Relaxed structures: MoN

Superlattices of MoN and CrN were built with (0001) interfaces. Each has n planes of Mo and then n of Cr, and n was varied. Each stands free: its atoms and lattice relaxed, so the two kinds of layer share one in-plane lattice. The two pure crystals are given unstrained, in the same structure.

CrMoN2 (P3m1), 4 + 4 superlattice, relaxed in LDA (VASP):
{"group": "P3m1", "cell": {"a": 2.744, "c": 21.398}, "sites": [["Cr", "1a", 0, 0, 0.1383], ["Cr", "1a", 0, 0, 0.2544], ["Cr", "1a", 0, 0, 0.3713], ["Cr", "1a", 0, 0, 0.4874], ["Mo", "1a", 0, 0, 0.0128], ["Mo", "1a", 0, 0, 0.6115], ["Mo", "1a", 0, 0, 0.7453], ["Mo", "1a", 0, 0, 0.879], ["N", "1b", "1/3", "2/3", 0.3133], ["N", "1b", "1/3", "2/3", 0.4294], ["N", "1b", "1/3", "2/3", 0.8142], ["N", "1b", "1/3", "2/3", 0.9433], ["N", "1c", "2/3", "1/3", 0.0804], ["N", "1c", "2/3", "1/3", 0.1963], ["N", "1c", "2/3", "1/3", 0.5468], ["N", "1c", "2/3", "1/3", 0.6763]]}
